Relaxed structures: Pb4Bi4Se5Te5

Biaxial strain was applied to Pb4Bi4Se5Te5 in the (001) plane. Positive strain is tensile. Indices refer to the conventional cell of the ordered crystal (Pm). On the hexagonal axes of the simpler crystal in which Se and Te aren't told apart, (001) is of the type {0001}. The atoms and the rest of the lattice relaxed, so that the only stress is the imposed one.

Pb4Bi4Se5Te5 (Pm), relaxed in rev-vdW-DF2 (Quantum ESPRESSO):
{"group": "Pm", "cell": {"a": 7.57, "b": 4.375, "c": 17.265, "beta": 90.19}, "sites": [["Bi", "1a", 0.9914, 0, 0.6587], ["Bi", "1a", 0.996, 0, 0.3347], ["Bi", "1b", 0.5061, 0.5, 0.6599], ["Bi", "1b", 0.5066, 0.5, 0.3371], ["Pb", "1a", 0.3248, 0, 0.8936], ["Pb", "1a", 0.6863, 0, 0.118], ["Pb", "1b", 0.1492, 0.5, 0.1092], ["Pb", "1b", 0.8403, 0.5, 0.8956], ["Se", "1a", 0.6713, 0, 0.4228], ["Se", "1a", 0.9999, 0, 0.0027], ["Se", "1b", 0.1657, 0.5, 0.4184], ["Se", "1b", 0.8307, 0.5, 0.5733], ["Se", "1b", 0.8323, 0.5, 0.2266], ["Te", "1a", 0.3319, 0, 0.5616], ["Te", "1a", 0.3351, 0, 0.2197], ["Te", "1a", 0.6657, 0, 0.7845], ["Te", "1b", 0.1662, 0.5, 0.776], ["Te", "1b", 0.5006, 0.5, 0.0074]]}

Pb4Bi4Se5Te5 (Pm), +0.8% biaxial strain in the (001) plane, relaxed in r2SCAN+rVV10 (VASP):
{"group": "Pm", "cell": {"a": 7.596, "b": 4.392, "c": 17.259, "beta": 90.21}, "sites": [["Bi", "1a", 0.9911, 0, 0.6617], ["Bi", "1a", 0.9965, 0, 0.3324], ["Bi", "1b", 0.5063, 0.5, 0.6623], ["Bi", "1b", 0.5066, 0.5, 0.3346], ["Pb", "1a", 0.3247, 0, 0.8949], ["Pb", "1a", 0.6864, 0, 0.1176], ["Pb", "1b", 0.1493, 0.5, 0.1082], ["Pb", "1b", 0.8402, 0.5, 0.8964], ["Se", "1a", 0.0003, 0, 0.0028], ["Se", "1a", 0.6718, 0, 0.4177], ["Se", "1b", 0.165, 0.5, 0.4135], ["Se", "1b", 0.8304, 0.5, 0.5783], ["Se", "1b", 0.8315, 0.5, 0.2246], ["Te", "1a", 0.3322, 0, 0.566], ["Te", "1a", 0.3354, 0, 0.2178], ["Te", "1a", 0.6659, 0, 0.7863], ["Te", "1b", 0.166, 0.5, 0.7779], ["Te", "1b", 0.5004, 0.5, 0.0072]]}

Pb4Bi4Se5Te5 (Pm), +0.8% biaxial strain in the (001) plane, relaxed in rev-vdW-DF2 (Quantum ESPRESSO):
{"group": "Pm", "cell": {"a": 7.631, "b": 4.41, "c": 17.104, "beta": 90.19}, "sites": [["Bi", "1a", 0.9912, 0, 0.6581], ["Bi", "1a", 0.9961, 0, 0.3354], ["Bi", "1b", 0.5064, 0.5, 0.3377], ["Bi", "1b", 0.5066, 0.5, 0.6591], ["Pb", "1a", 0.3246, 0, 0.8936], ["Pb", "1a", 0.6862, 0, 0.1181], ["Pb", "1b", 0.1493, 0.5, 0.1095], ["Pb", "1b", 0.8403, 0.5, 0.8953], ["Se", "1a", 0.0001, 0, 0.0029], ["Se", "1a", 0.6714, 0, 0.4232], ["Se", "1b", 0.1654, 0.5, 0.4189], ["Se", "1b", 0.8307, 0.5, 0.5728], ["Se", "1b", 0.8321, 0.5, 0.2269], ["Te", "1a", 0.3321, 0, 0.5611], ["Te", "1a", 0.3353, 0, 0.2202], ["Te", "1a", 0.6657, 0, 0.7843], ["Te", "1b", 0.1662, 0.5, 0.7756], ["Te", "1b", 0.5003, 0.5, 0.0073]]}

Pb4Bi4Se5Te5 (Pm), +1.6% biaxial strain in the (001) plane, relaxed in r2SCAN+rVV10 (VASP):
{"group": "Pm", "cell": {"a": 7.656, "b": 4.427, "c": 17.097, "beta": 90.21}, "sites": [["Bi", "1a", 0.9908, 0, 0.6611], ["Bi", "1a", 0.9965, 0, 0.3331], ["Bi", "1b", 0.5067, 0.5, 0.3351], ["Bi", "1b", 0.5068, 0.5, 0.6616], ["Pb", "1a", 0.3246, 0, 0.8948], ["Pb", "1a", 0.6863, 0, 0.1176], ["Pb", "1b", 0.1493, 0.5, 0.1086], ["Pb", "1b", 0.8401, 0.5, 0.8962], ["Se", "1a", 0.0005, 0, 0.0031], ["Se", "1a", 0.6722, 0, 0.4179], ["Se", "1b", 0.1645, 0.5, 0.4138], ["Se", "1b", 0.8302, 0.5, 0.5779], ["Se", "1b", 0.8311, 0.5, 0.2247], ["Te", "1a", 0.3326, 0, 0.5656], ["Te", "1a", 0.3359, 0, 0.2182], ["Te", "1a", 0.6662, 0, 0.7862], ["Te", "1b", 0.1657, 0.5, 0.7775], ["Te", "1b", 0.5, 0.5, 0.0071]]}

Pb4Bi4Se5Te5 (Pm), +1.6% biaxial strain in the (001) plane, relaxed in rev-vdW-DF2 (Quantum ESPRESSO):
{"group": "Pm", "cell": {"a": 7.691, "b": 4.445, "c": 16.945, "beta": 90.18}, "sites": [["Bi", "1a", 0.991, 0, 0.6576], ["Bi", "1a", 0.9961, 0, 0.3358], ["Bi", "1b", 0.5064, 0.5, 0.3381], ["Bi", "1b", 0.5072, 0.5, 0.6585], ["Pb", "1a", 0.3246, 0, 0.8936], ["Pb", "1a", 0.6862, 0, 0.1182], ["Pb", "1b", 0.1491, 0.5, 0.11], ["Pb", "1b", 0.8401, 0.5, 0.8952], ["Se", "1a", 0.0002, 0, 0.0033], ["Se", "1a", 0.6717, 0, 0.4232], ["Se", "1b", 0.1651, 0.5, 0.4189], ["Se", "1b", 0.8306, 0.5, 0.5725], ["Se", "1b", 0.8318, 0.5, 0.2269], ["Te", "1a", 0.3324, 0, 0.5608], ["Te", "1a", 0.3357, 0, 0.2205], ["Te", "1a", 0.6659, 0, 0.7842], ["Te", "1b", 0.166, 0.5, 0.7753], ["Te", "1b", 0.5, 0.5, 0.0073]]}

Pb4Bi4Se5Te5 (Pm), +2.4% biaxial strain in the (001) plane, relaxed in r2SCAN+rVV10 (VASP):
{"group": "Pm", "cell": {"a": 7.717, "b": 4.462, "c": 16.935, "beta": 90.2}, "sites": [["Bi", "1a", 0.9904, 0, 0.6605], ["Bi", "1a", 0.9964, 0, 0.3338], ["Bi", "1b", 0.5069, 0.5, 0.3356], ["Bi", "1b", 0.5075, 0.5, 0.6607], ["Pb", "1a", 0.3245, 0, 0.8948], ["Pb", "1a", 0.6862, 0, 0.1178], ["Pb", "1b", 0.1494, 0.5, 0.1089], ["Pb", "1b", 0.8401, 0.5, 0.896], ["Se", "1a", 0.0011, 0, 0.0034], ["Se", "1a", 0.6729, 0, 0.4182], ["Se", "1b", 0.1638, 0.5, 0.4142], ["Se", "1b", 0.8299, 0.5, 0.5774], ["Se", "1b", 0.8303, 0.5, 0.2248], ["Te", "1a", 0.3329, 0, 0.565], ["Te", "1a", 0.3366, 0, 0.2188], ["Te", "1a", 0.6667, 0, 0.786], ["Te", "1b", 0.1652, 0.5, 0.7771], ["Te", "1b", 0.4994, 0.5, 0.007]]}

Pb4Bi4Se5Te5 (Pm), +2.4% biaxial strain in the (001) plane, relaxed in rev-vdW-DF2 (Quantum ESPRESSO):
{"group": "Pm", "cell": {"a": 7.752, "b": 4.48, "c": 16.792, "beta": 90.19}, "sites": [["Bi", "1a", 0.9905, 0, 0.6572], ["Bi", "1a", 0.996, 0, 0.3364], ["Bi", "1b", 0.5067, 0.5, 0.3383], ["Bi", "1b", 0.5077, 0.5, 0.6579], ["Pb", "1a", 0.3246, 0, 0.8936], ["Pb", "1a", 0.6859, 0, 0.1183], ["Pb", "1b", 0.1492, 0.5, 0.1102], ["Pb", "1b", 0.84, 0.5, 0.8951], ["Se", "1a", 0.0006, 0, 0.0035], ["Se", "1a", 0.6721, 0, 0.4232], ["Se", "1b", 0.1647, 0.5, 0.4191], ["Se", "1b", 0.8304, 0.5, 0.5722], ["Se", "1b", 0.8313, 0.5, 0.227], ["Te", "1a", 0.3326, 0, 0.5605], ["Te", "1a", 0.3362, 0, 0.221], ["Te", "1a", 0.6663, 0, 0.7842], ["Te", "1b", 0.1655, 0.5, 0.775], ["Te", "1b", 0.4995, 0.5, 0.0072]]}

Pb4Bi4Se5Te5 (Pm), +2.4% biaxial strain in the (001) plane, other dimensions held, relaxed in r2SCAN+rVV10 (VASP):
{"group": "Pm", "cell": {"a": 7.717, "b": 4.462, "c": 17.417, "beta": 90.22}, "sites": [["Bi", "1a", 0.9903, 0, 0.6663], ["Bi", "1a", 0.9978, 0, 0.3291], ["Bi", "1b", 0.5058, 0.5, 0.6656], ["Bi", "1b", 0.5072, 0.5, 0.3304], ["Pb", "1a", 0.3244, 0, 0.8968], ["Pb", "1a", 0.6865, 0, 0.1166], ["Pb", "1b", 0.1499, 0.5, 0.1068], ["Pb", "1b", 0.8394, 0.5, 0.8971], ["Se", "1a", 0.0006, 0, 0.003], ["Se", "1a", 0.6721, 0, 0.4111], ["Se", "1b", 0.1659, 0.5, 0.4076], ["Se", "1b", 0.8293, 0.5, 0.5851], ["Se", "1b", 0.8314, 0.5, 0.2214], ["Te", "1a", 0.3322, 0, 0.5716], ["Te", "1a", 0.3359, 0, 0.2152], ["Te", "1a", 0.666, 0, 0.7887], ["Te", "1b", 0.1653, 0.5, 0.7808], ["Te", "1b", 0.5, 0.5, 0.0069]]}

Pb4Bi4Se5Te5 (Pm), +2.4% biaxial strain in the (001) plane, other dimensions held, relaxed in rev-vdW-DF2 (Quantum ESPRESSO):
{"group": "Pm", "cell": {"a": 7.752, "b": 4.48, "c": 17.257, "beta": 90.2}, "sites": [["Bi", "1a", 0.9909, 0, 0.6622], ["Bi", "1a", 0.9972, 0, 0.3326], ["Bi", "1b", 0.5061, 0.5, 0.662], ["Bi", "1b", 0.5068, 0.5, 0.3341], ["Pb", "1a", 0.3246, 0, 0.8952], ["Pb", "1a", 0.6862, 0, 0.1174], ["Pb", "1b", 0.1496, 0.5, 0.1083], ["Pb", "1b", 0.8393, 0.5, 0.8959], ["Se", "1a", 0.0001, 0, 0.0031], ["Se", "1a", 0.6714, 0, 0.417], ["Se", "1b", 0.1664, 0.5, 0.4136], ["Se", "1b", 0.83, 0.5, 0.5792], ["Se", "1b", 0.8323, 0.5, 0.2241], ["Te", "1a", 0.3321, 0, 0.566], ["Te", "1a", 0.3355, 0, 0.2179], ["Te", "1a", 0.6657, 0, 0.7863], ["Te", "1b", 0.1658, 0.5, 0.7781], ["Te", "1b", 0.5001, 0.5, 0.007]]}
